Relaxed structures: CoNiCu

In CoNiCu, every Co atom was replaced by Mo or Ir. Each began in the structure of CoNiCu, and the atoms and the lattice relaxed within its symmetry.

CoNiCu (I4mm), spin-polarized, relaxed in AM05 (VASP):
{"group": "I4mm", "cell": {"a": 2.462, "c": 10.567}, "sites": [["Co", "2a", 0, 0, 0.9998], ["Cu", "2a", 0, 0, 0.3278], ["Ni", "2a", 0, 0, 0.6569]]}

CoNiCu (I4mm), spin-polarized, relaxed in OFR2 (VASP):
{"group": "I4mm", "cell": {"a": 2.462, "c": 10.6}, "sites": [["Co", "2a", 0, 0, 0.9995], ["Cu", "2a", 0, 0, 0.3277], ["Ni", "2a", 0, 0, 0.6573]]}

CoNiCu (I4mm), spin-polarized, relaxed in HSE06 (our DFT code):
{"group": "I4mm", "cell": {"a": 2.521, "c": 10.958}, "sites": [["Co", "2a", 0, 0, 0.9989], ["Cu", "2a", 0, 0, 0.3247], ["Ni", "2a", 0, 0, 0.6609]]}

CoNiCu (I4mm), spin-polarized, relaxed in HISS (our DFT code):
{"group": "I4mm", "cell": {"a": 2.538, "c": 10.954}, "sites": [["Co", "2a", 0, 0, 0.9989], ["Cu", "2a", 0, 0, 0.3242], ["Ni", "2a", 0, 0, 0.6614]]}

MoNiCu (I4mm), relaxed in PBEsol (our DFT code):
{"group": "I4mm", "cell": {"a": 2.606, "c": 10.864}, "sites": [["Cu", "2a", 0, 0, 0.3192], ["Mo", "2a", 0, 0, 0.9994], ["Ni", "2a", 0, 0, 0.6659]]}

MoNiCu (I4mm), relaxed in AM05 (VASP):
{"group": "I4mm", "cell": {"a": 2.602, "c": 10.864}, "sites": [["Cu", "2a", 0, 0, 0.3192], ["Mo", "2a", 0, 0, 0.9996], ["Ni", "2a", 0, 0, 0.6657]]}

MoNiCu (I4mm), relaxed in OFR2 (VASP):
{"group": "I4mm", "cell": {"a": 2.609, "c": 10.883}, "sites": [["Cu", "2a", 0, 0, 0.3188], ["Mo", "2a", 0, 0, 0.9994], ["Ni", "2a", 0, 0, 0.6662]]}

MoNiCu (I4mm), relaxed in HSE06 (our DFT code):
{"group": "I4mm", "cell": {"a": 2.606, "c": 11.017}, "sites": [["Cu", "2a", 0, 0, 0.319], ["Mo", "2a", 0, 0, 0.0009], ["Ni", "2a", 0, 0, 0.6646]]}

MoNiCu (I4mm), relaxed in HISS (our DFT code):
{"group": "I4mm", "cell": {"a": 2.596, "c": 10.991}, "sites": [["Cu", "2a", 0, 0, 0.3186], ["Mo", "2a", 0, 0, 0.0011], ["Ni", "2a", 0, 0, 0.6648]]}

MoNiCu (I4mm), relaxed in LDA (SIESTA):
{"group": "I4mm", "cell": {"a": 2.591, "c": 10.71}, "sites": [["Cu", "2a", 0, 0, 0.3186], ["Mo", "2a", 0, 0, 0.9995], ["Ni", "2a", 0, 0, 0.6665]]}

IrNiCu (I4mm), relaxed in PBEsol (our DFT code):
{"group": "I4mm", "cell": {"a": 2.615, "c": 10.588}, "sites": [["Cu", "2a", 0, 0, 0.3225], ["Ir", "2a", 0, 0, 0.9998], ["Ni", "2a", 0, 0, 0.6622]]}

IrNiCu (I4mm), relaxed in AM05 (VASP):
{"group": "I4mm", "cell": {"a": 2.612, "c": 10.591}, "sites": [["Cu", "2a", 0, 0, 0.3226], ["Ir", "2a", 0, 0, 0.9999], ["Ni", "2a", 0, 0, 0.6621]]}

IrNiCu (I4mm), relaxed in OFR2 (VASP):
{"group": "I4mm", "cell": {"a": 2.622, "c": 10.563}, "sites": [["Cu", "2a", 0, 0, 0.322], ["Ir", "2a", 0, 0, 0.9999], ["Ni", "2a", 0, 0, 0.6625]]}

IrNiCu (I4mm), relaxed in HSE06 (our DFT code):
{"group": "I4mm", "cell": {"a": 2.605, "c": 10.871}, "sites": [["Cu", "2a", 0, 0, 0.3227], ["Ir", "2a", 0, 0, 0.002], ["Ni", "2a", 0, 0, 0.6597]]}

IrNiCu (I4mm), relaxed in HISS (our DFT code):
{"group": "I4mm", "cell": {"a": 2.593, "c": 10.855}, "sites": [["Cu", "2a", 0, 0, 0.3228], ["Ir", "2a", 0, 0, 0.0024], ["Ni", "2a", 0, 0, 0.6593]]}

IrNiCu (I4mm), relaxed in LDA (SIESTA):
{"group": "I4mm", "cell": {"a": 2.608, "c": 10.367}, "sites": [["Cu", "2a", 0, 0, 0.3214], ["Ir", "2a", 0, 0, 0.9998], ["Ni", "2a", 0, 0, 0.6633]]}

IrNiCu (I4mm), held on the lattice of CoNiCu, relaxed in r2SCAN (our DFT code):
{"group": "I4mm", "cell": {"a": 2.47, "c": 10.722}, "sites": [["Cu", "2a", 0, 0, 0.3211], ["Ir", "2a", 0, 0, 0.9992], ["Ni", "2a", 0, 0, 0.6642]]}

IrNiCu (I4mm), held on the lattice of CoNiCu, relaxed in PBEsol (our DFT code):
{"group": "I4mm", "cell": {"a": 2.465, "c": 10.575}, "sites": [["Cu", "2a", 0, 0, 0.3212], ["Ir", "2a", 0, 0, 0.9988], ["Ni", "2a", 0, 0, 0.6646]]}

IrNiCu (I4mm), held on the lattice of CoNiCu, relaxed in AM05 (VASP):
{"group": "I4mm", "cell": {"a": 2.462, "c": 10.567}, "sites": [["Cu", "2a", 0, 0, 0.3211], ["Ir", "2a", 0, 0, 0.9988], ["Ni", "2a", 0, 0, 0.6646]]}

IrNiCu (I4mm), held on the lattice of CoNiCu, relaxed in OFR2 (VASP):
{"group": "I4mm", "cell": {"a": 2.462, "c": 10.6}, "sites": [["Cu", "2a", 0, 0, 0.3208], ["Ir", "2a", 0, 0, 0.9989], ["Ni", "2a", 0, 0, 0.6648]]}

IrNiCu (I4mm), held on the lattice of CoNiCu, relaxed in HSE06 (our DFT code):
{"group": "I4mm", "cell": {"a": 2.521, "c": 10.958}, "sites": [["Cu", "2a", 0, 0, 0.322], ["Ir", "2a", 0, 0, 0.0012], ["Ni", "2a", 0, 0, 0.6613]]}

IrNiCu (I4mm), held on the lattice of CoNiCu, relaxed in HISS (our DFT code):
{"group": "I4mm", "cell": {"a": 2.539, "c": 10.945}, "sites": [["Cu", "2a", 0, 0, 0.3223], ["Ir", "2a", 0, 0, 0.0019], ["Ni", "2a", 0, 0, 0.6603]]}

IrNiCu (I4mm), held on the lattice of CoNiCu, relaxed in LDA (SIESTA):
{"group": "I4mm", "cell": {"a": 2.431, "c": 10.459}, "sites": [["Cu", "2a", 0, 0, 0.3205], ["Ir", "2a", 0, 0, 0.9987], ["Ni", "2a", 0, 0, 0.6654]]}
